Relaxed structures: NaMn7O7F

A uniaxial stress strained NaMn7O7F along [0001]. Positive strain is tensile. Indices refer to the conventional cell of the ordered crystal (P3m1). The atoms and the rest of the lattice relaxed, so that the only stress is the imposed one.

NaMn7O7F (P3m1), -1.6% uniaxial strain along [0001], spin-polarized, not the ground state, relaxed in PBE (Quantum ESPRESSO):
{"group": "P3m1", "cell": {"a": 3.474, "c": 21.493}, "sites": [["F", "1a", 0, 0, 0.8852], ["Mn", "1a", 0, 0, 0.2258], ["Mn", "1a", 0, 0, 0.4703], ["Mn", "1a", 0, 0, 0.7134], ["Mn", "1a", 0, 0, 0.983], ["Mn", "1c", "2/3", "1/3", 0.1039], ["Mn", "1c", "2/3", "1/3", 0.348], ["Mn", "1c", "2/3", "1/3", 0.5926], ["Na", "1c", "2/3", "1/3", 0.8412], ["O", "1a", 0, 0, 0.1271], ["O", "1a", 0, 0, 0.3721], ["O", "1a", 0, 0, 0.6153], ["O", "1c", "2/3", "1/3", 0.0048], ["O", "1c", "2/3", "1/3", 0.2496], ["O", "1c", "2/3", "1/3", 0.4943], ["O", "1c", "2/3", "1/3", 0.7343]]}

NaMn7O7F (P3m1), -0.8% uniaxial strain along [0001], spin-polarized, not the ground state, relaxed in PBE (Quantum ESPRESSO):
{"group": "P3m1", "cell": {"a": 3.464, "c": 21.668}, "sites": [["F", "1a", 0, 0, 0.8853], ["Mn", "1a", 0, 0, 0.2252], ["Mn", "1a", 0, 0, 0.47], ["Mn", "1a", 0, 0, 0.7132], ["Mn", "1a", 0, 0, 0.9824], ["Mn", "1c", "2/3", "1/3", 0.1033], ["Mn", "1c", "2/3", "1/3", 0.3476], ["Mn", "1c", "2/3", "1/3", 0.5924], ["Na", "1c", "2/3", "1/3", 0.8408], ["O", "1a", 0, 0, 0.1274], ["O", "1a", 0, 0, 0.3727], ["O", "1a", 0, 0, 0.6159], ["O", "1c", "2/3", "1/3", 0.0049], ["O", "1c", "2/3", "1/3", 0.2502], ["O", "1c", "2/3", "1/3", 0.495], ["O", "1c", "2/3", "1/3", 0.7347]]}

NaMn7O7F (P3m1), +0.8% uniaxial strain along [0001], spin-polarized, not the ground state, relaxed in PBE (Quantum ESPRESSO):
{"group": "P3m1", "cell": {"a": 3.445, "c": 22.017}, "sites": [["F", "1a", 0, 0, 0.8855], ["Mn", "1a", 0, 0, 0.2244], ["Mn", "1a", 0, 0, 0.4693], ["Mn", "1a", 0, 0, 0.7127], ["Mn", "1a", 0, 0, 0.9814], ["Mn", "1c", "2/3", "1/3", 0.1024], ["Mn", "1c", "2/3", "1/3", 0.3468], ["Mn", "1c", "2/3", "1/3", 0.5917], ["Na", "1c", "2/3", "1/3", 0.8401], ["O", "1a", 0, 0, 0.1283], ["O", "1a", 0, 0, 0.3738], ["O", "1a", 0, 0, 0.6168], ["O", "1c", "2/3", "1/3", 0.0053], ["O", "1c", "2/3", "1/3", 0.2511], ["O", "1c", "2/3", "1/3", 0.496], ["O", "1c", "2/3", "1/3", 0.7354]]}

NaMn7O7F (P3m1), +1.6% uniaxial strain along [0001], spin-polarized, not the ground state, relaxed in PBE (Quantum ESPRESSO):
{"group": "P3m1", "cell": {"a": 3.435, "c": 22.192}, "sites": [["F", "1a", 0, 0, 0.8857], ["Mn", "1a", 0, 0, 0.2241], ["Mn", "1a", 0, 0, 0.4689], ["Mn", "1a", 0, 0, 0.7124], ["Mn", "1a", 0, 0, 0.981], ["Mn", "1c", "2/3", "1/3", 0.102], ["Mn", "1c", "2/3", "1/3", 0.3465], ["Mn", "1c", "2/3", "1/3", 0.5913], ["Na", "1c", "2/3", "1/3", 0.8398], ["O", "1a", 0, 0, 0.1287], ["O", "1a", 0, 0, 0.3742], ["O", "1a", 0, 0, 0.6172], ["O", "1c", "2/3", "1/3", 0.0056], ["O", "1c", "2/3", "1/3", 0.2516], ["O", "1c", "2/3", "1/3", 0.4964], ["O", "1c", "2/3", "1/3", 0.7357]]}

NaMn7O7F (P3m1), +1.6% uniaxial strain along [0001], other dimensions held, spin-polarized, not the ground state, relaxed in PBE (Quantum ESPRESSO):
{"group": "P3m1", "cell": {"a": 3.454, "c": 22.192}, "sites": [["F", "1a", 0, 0, 0.8861], ["Mn", "1a", 0, 0, 0.2245], ["Mn", "1a", 0, 0, 0.4689], ["Mn", "1a", 0, 0, 0.712], ["Mn", "1a", 0, 0, 0.9817], ["Mn", "1c", "2/3", "1/3", 0.1026], ["Mn", "1c", "2/3", "1/3", 0.3467], ["Mn", "1c", "2/3", "1/3", 0.5911], ["Na", "1c", "2/3", "1/3", 0.8399], ["O", "1a", 0, 0, 0.1287], ["O", "1a", 0, 0, 0.3738], ["O", "1a", 0, 0, 0.6166], ["O", "1c", "2/3", "1/3", 0.0059], ["O", "1c", "2/3", "1/3", 0.2514], ["O", "1c", "2/3", "1/3", 0.4959], ["O", "1c", "2/3", "1/3", 0.7351]]}
